Relaxed structures: KCoSe2

In KCoSe2, a fraction x of the K atoms was replaced by Cs. Every composition used one cell of 12 atoms with 3 of these sites, and the atoms and the lattice relaxed.

KCoSe2 (R-3m), relaxed in HSE06 (our DFT code):
{"group": "R-3m", "cell": {"a": 3.663, "c": 21.902}, "sites": [["Co", "3b", 0, 0, 0.5], ["K", "3a", 0, 0, 0], ["Se", "6c", 0, 0, 0.2217]]}

KCoSe2 (R-3m), relaxed in PBEsol (our DFT code):
{"group": "R-3m", "cell": {"a": 3.66, "c": 21.23}, "sites": [["Co", "3b", 0, 0, 0.5], ["K", "3a", 0, 0, 0], ["Se", "6c", 0, 0, 0.2204]]}

KCoSe2 (R-3m), relaxed in r2SCAN (our DFT code):
{"group": "R-3m", "cell": {"a": 3.679, "c": 21.721}, "sites": [["Co", "3b", 0, 0, 0.5], ["K", "3a", 0, 0, 0], ["Se", "6c", 0, 0, 0.2218]]}

KCoSe2 (R-3m), relaxed in PBEsol+U (VASP):
{"group": "R-3m", "cell": {"a": 3.639, "c": 21.634}, "sites": [["Co", "3b", 0, 0, 0.5], ["K", "3a", 0, 0, 0], ["Se", "6c", 0, 0, 0.2217]]}

KCoSe2 (R-3m), relaxed in LDA (CP2K):
{"group": "R-3m", "cell": {"a": 3.637, "c": 20.848}, "sites": [["Co", "3b", 0, 0, 0.5], ["K", "3a", 0, 0, 0], ["Se", "6c", 0, 0, 0.2213]]}

CsK2Co3Se6 (C2/m), relaxed in PBEsol (our DFT code):
{"group": "C2/m", "cell": {"a": 6.377, "b": 11.044, "c": 7.579, "beta": 106.36}, "sites": [["Co", "2d", 0, 0.5, 0.5], ["Co", "4h", 0, 0.1662, 0.5], ["Cs", "2a", 0, 0, 0], ["K", "4g", 0, 0.3337, 0], ["Se", "4i", 0.2249, 0, 0.6558], ["Se", "8j", 0.2155, 0.3302, 0.6553]]}

CsK2Co3Se6 (C2/m), relaxed in r2SCAN (our DFT code):
{"group": "C2/m", "cell": {"a": 6.41, "b": 11.102, "c": 7.781, "beta": 105.99}, "sites": [["Co", "2d", 0, 0.5, 0.5], ["Co", "4h", 0, 0.1666, 0.5], ["Cs", "2a", 0, 0, 0], ["K", "4g", 0, 0.3338, 0], ["Se", "4i", 0.2266, 0, 0.659], ["Se", "8j", 0.2163, 0.3299, 0.6589]]}

CsK2Co3Se6 (C2/m), relaxed in PBEsol+U (VASP):
{"group": "C2/m", "cell": {"a": 6.344, "b": 10.988, "c": 7.711, "beta": 105.97}, "sites": [["Co", "2d", 0, 0.5, 0.5], ["Co", "4h", 0, 0.1663, 0.5], ["Cs", "2a", 0, 0, 0], ["K", "4g", 0, 0.3337, 0], ["Se", "4i", 0.2266, 0, 0.6595], ["Se", "8j", 0.2166, 0.33, 0.6593]]}

CsK2Co3Se6 (C2/m), relaxed in LDA (CP2K):
{"group": "C2/m", "cell": {"a": 6.341, "b": 10.981, "c": 7.494, "beta": 106.46}, "sites": [["Co", "2d", 0, 0.5, 0.5], ["Co", "4h", 0, 0.166, 0.5], ["Cs", "2a", 0, 0, 0], ["K", "4g", 0, 0.3339, 0], ["Se", "4i", 0.2262, 0, 0.6572], ["Se", "8j", 0.2157, 0.3298, 0.6571]]}

Cs2KCo3Se6 (C2/m), relaxed in PBEsol (our DFT code):
{"group": "C2/m", "cell": {"a": 6.416, "b": 11.112, "c": 7.73, "beta": 106.1}, "sites": [["Co", "2c", 0, 0, 0.5], ["Co", "4h", 0, 0.3333, 0.5], ["Cs", "4g", 0, 0.1668, 0], ["K", "2b", 0, 0.5, 0], ["Se", "4i", 0.2111, 0.5, 0.6508], ["Se", "8j", 0.22, 0.1637, 0.6508]]}

Cs2KCo3Se6 (C2/m), relaxed in r2SCAN (our DFT code):
{"group": "C2/m", "cell": {"a": 6.45, "b": 11.171, "c": 7.97, "beta": 105.68}, "sites": [["Co", "2c", 0, 0, 0.5], ["Co", "4h", 0, 0.3337, 0.5], ["Cs", "4g", 0, 0.1669, 0], ["K", "2b", 0, 0.5, 0], ["Se", "4i", 0.2117, 0.5, 0.654], ["Se", "8j", 0.2212, 0.1635, 0.6538]]}

Cs2KCo3Se6 (C2/m), relaxed in PBEsol+U (VASP):
{"group": "C2/m", "cell": {"a": 6.384, "b": 11.058, "c": 7.874, "beta": 105.71}, "sites": [["Co", "2c", 0, 0, 0.5], ["Co", "4h", 0, 0.3335, 0.5], ["Cs", "4g", 0, 0.1668, 0], ["K", "2b", 0, 0.5, 0], ["Se", "4i", 0.212, 0.5, 0.6548], ["Se", "8j", 0.2214, 0.1635, 0.6546]]}

CsCoSe2 (C2/m), relaxed in HSE06 (our DFT code):
{"group": "C2/m", "cell": {"a": 6.463, "b": 3.732, "c": 8.144, "beta": 105.35}, "sites": [["Co", "2d", 0, 0.5, 0.5], ["Cs", "2a", 0, 0, 0], ["Se", "4i", 0.2168, 0, 0.6504]]}

CsCoSe2 (started in C2/m), relaxed in PBEsol (our DFT code):
{"group": "R-3m", "cell": {"a": 3.726, "c": 22.668}, "sites": [["Co", "3b", 0, 0, 0.5], ["Cs", "3a", 0, 0, 0], ["Se", "6c", 0, 0, 0.2156]]}

CsCoSe2 (started in C2/m), relaxed in r2SCAN (our DFT code):
{"group": "R-3m", "cell": {"a": 3.747, "c": 23.504}, "sites": [["Co", "3b", 0, 0, 0.5], ["Cs", "3a", 0, 0, 0], ["Se", "6c", 0, 0, 0.2165]]}

CsCoSe2 (C2/m), relaxed in PBEsol+U (VASP):
{"group": "C2/m", "cell": {"a": 6.422, "b": 3.707, "c": 8.017, "beta": 105.47}, "sites": [["Co", "2d", 0, 0.5, 0.5], ["Cs", "2a", 0, 0, 0], ["Se", "4i", 0.2169, 0, 0.6507]]}

CsCoSe2 (C2/m), relaxed in LDA (CP2K):
{"group": "C2/m", "cell": {"a": 6.434, "b": 3.715, "c": 7.792, "beta": 106.0}, "sites": [["Co", "2d", 0, 0.5, 0.5], ["Cs", "2a", 0, 0, 0], ["Se", "4i", 0.2158, 0, 0.6473]]}
